Relaxed structures: TaGe

In TaGe, every Ta atom was replaced by V, Nb or Mo. Each began in the structure of TaGe, and the atoms and the lattice relaxed within its symmetry.

TaGe (P213), relaxed in AM05 (Quantum ESPRESSO):
{"group": "P2_13", "cell": {"a": 5.075}, "sites": [["Ge", "4a", 0.097, 0.597, 0.903], ["Ta", "4a", 0.11, 0.11, 0.11]]}

TaGe (P213), relaxed in LAK (VASP):
{"group": "P2_13", "cell": {"a": 5.159}, "sites": [["Ge", "4a", 0.0971, 0.5971, 0.9029], ["Ta", "4a", 0.1112, 0.1112, 0.1112]]}

TaGe (P213), relaxed in r2SCAN-L (VASP):
{"group": "P2_13", "cell": {"a": 5.126}, "sites": [["Ge", "4a", 0.0959, 0.5959, 0.9041], ["Ta", "4a", 0.1104, 0.1104, 0.1104]]}

TaGe (P213), relaxed in vdW-DF-cx (SIESTA):
{"group": "P2_13", "cell": {"a": 5.113}, "sites": [["Ge", "4a", 0.0966, 0.5966, 0.9034], ["Ta", "4a", 0.1099, 0.1099, 0.1099]]}

VGe (P213), relaxed in LAK (VASP):
{"group": "P2_13", "cell": {"a": 4.886}, "sites": [["Ge", "4a", 0.0955, 0.5955, 0.9045], ["V", "4a", 0.1119, 0.1119, 0.1119]]}

VGe (P213), relaxed in r2SCAN-L (VASP):
{"group": "P2_13", "cell": {"a": 4.859}, "sites": [["Ge", "4a", 0.0963, 0.5963, 0.9037], ["V", "4a", 0.1121, 0.1121, 0.1121]]}

NbGe (P213), relaxed in LAK (VASP):
{"group": "P2_13", "cell": {"a": 5.189}, "sites": [["Ge", "4a", 0.0969, 0.5969, 0.9031], ["Nb", "4a", 0.1114, 0.1114, 0.1114]]}

NbGe (P213), relaxed in r2SCAN-L (VASP):
{"group": "P2_13", "cell": {"a": 5.15}, "sites": [["Ge", "4a", 0.0959, 0.5959, 0.9041], ["Nb", "4a", 0.1107, 0.1107, 0.1107]]}

NbGe (P213), relaxed in HSE06 (our DFT code):
{"group": "P2_13", "cell": {"a": 5.115}, "sites": [["Ge", "4a", 0.0971, 0.5971, 0.9029], ["Nb", "4a", 0.1111, 0.1111, 0.1111]]}

MoGe (P213), relaxed in AM05 (Quantum ESPRESSO):
{"group": "P2_13", "cell": {"a": 4.934}, "sites": [["Ge", "4a", 0.0973, 0.5973, 0.9027], ["Mo", "4a", 0.1124, 0.1124, 0.1124]]}

MoGe (P213), relaxed in LAK (VASP):
{"group": "P2_13", "cell": {"a": 5.023}, "sites": [["Ge", "4a", 0.0977, 0.5977, 0.9023], ["Mo", "4a", 0.1142, 0.1142, 0.1142]]}

MoGe (P213), relaxed in r2SCAN-L (VASP):
{"group": "P2_13", "cell": {"a": 4.988}, "sites": [["Ge", "4a", 0.0968, 0.5968, 0.9032], ["Mo", "4a", 0.1133, 0.1133, 0.1133]]}

MoGe (P213), relaxed in HSE06 (our DFT code):
{"group": "P2_13", "cell": {"a": 4.948}, "sites": [["Ge", "4a", 0.0976, 0.5976, 0.9024], ["Mo", "4a", 0.1142, 0.1142, 0.1142]]}

MoGe (P213), relaxed in vdW-DF-cx (SIESTA):
{"group": "P2_13", "cell": {"a": 4.981}, "sites": [["Ge", "4a", 0.0968, 0.5968, 0.9032], ["Mo", "4a", 0.1126, 0.1126, 0.1126]]}

VGe (P213), held on the lattice of TaGe, relaxed in r2SCAN (our DFT code):
{"group": "P2_13", "cell": {"a": 5.109}, "sites": [["Ge", "4a", 0.0952, 0.5952, 0.9048], ["V", "4a", 0.1165, 0.1165, 0.1165]]}

VGe (P213), held on the lattice of TaGe, relaxed in PBEsol (our DFT code):
{"group": "P2_13", "cell": {"a": 5.083}, "sites": [["Ge", "4a", 0.0957, 0.5957, 0.9043], ["V", "4a", 0.1152, 0.1152, 0.1152]]}

VGe (P213), held on the lattice of TaGe, relaxed in LAK (VASP):
{"group": "P2_13", "cell": {"a": 5.16}, "sites": [["Ge", "4a", 0.0957, 0.5957, 0.9043], ["V", "4a", 0.1168, 0.1168, 0.1168]]}

VGe (P213), held on the lattice of TaGe, relaxed in r2SCAN-L (VASP):
{"group": "P2_13", "cell": {"a": 5.126}, "sites": [["Ge", "4a", 0.0936, 0.5937, 0.9063], ["V", "4a", 0.1162, 0.1162, 0.1162]]}

VGe (P213), held on the lattice of TaGe, relaxed in HSE06 (our DFT code):
{"group": "P2_13", "cell": {"a": 5.103}, "sites": [["Ge", "4a", 0.0952, 0.5952, 0.9048], ["V", "4a", 0.1185, 0.1185, 0.1185]]}
